Computed properties of LaYS3 (P3m1)

The starting structure is that of La2O3 (P-3m1), with O replaced by S and half of the La replaced by Y in one ordered arrangement.

We optimised the atoms and lattice with plane-wave PBE in Quantum ESPRESSO, keeping the symmetry. We then ran the hybrid HSE06 (Quantum ESPRESSO) on the result. For comparison we relaxed it with the machine-learned potential PET-OMAD-S.

Computing times, on virtual CPUs of a shared server
Method | k-points | One run
PBE (Quantum ESPRESSO) | 6×6×4 | 2.7 min on 1 CPU
HSE06 (Quantum ESPRESSO) | 4×4×2 | 3.2 min on 2 CPUs
PET-OMAD-S | n/a | under 1 s on 1 CPU
One run is the wall time to compute the 5-atom cell from scratch, at fixed geometry with those k-points, plus any analysis of its bands, orbitals and charges, which differs between methods.

The formation energy's elemental references include the S8 molecule.

{"space_group": "P3m1 (No. 156)", "abc_angstrom": [4.523, 4.523, 7.111], "angles": [90, 90, 120], "sites": [["S", "1b", 0.3333, 0.6667, 0.366], ["S", "1a", 0, 0, 0.6609], ["S", "1c", 0.6667, 0.3333, 0.995], ["Y", "1b", 0.3333, 0.6667, 0.7489], ["La", "1a", 0, 0, 0.2292]]}

La has 7 S at 2.79 to 3.10 Å; Y has 7 S at 2.69 to 3.14 Å.

Band gap (eV): PBE gives 2.14, HSE06 gives 2.98
Formation energy (eV/atom): PBE gives −2.076, PET-OMAD-S gives −1.998
Volume per atom (Å³): PBE gives 25.19, PET-OMAD-S gives 24.28
Mean static permittivity: PBE gives 21.1
Bulk modulus (GPa): PET-OMAD-S gives 64
Mean electronic permittivity: PBE gives 6.94
Shear modulus (GPa): PET-OMAD-S gives 18
Highest TO phonon at Γ (cm⁻¹): PBE gives 278, PET-OMAD-S gives 276

In PBE the gap is indirect; the valence edge is mainly S p; the conduction edge is mainly La d and Y d.

At 0 K, PBE finds no imaginary vibration at the zone centre.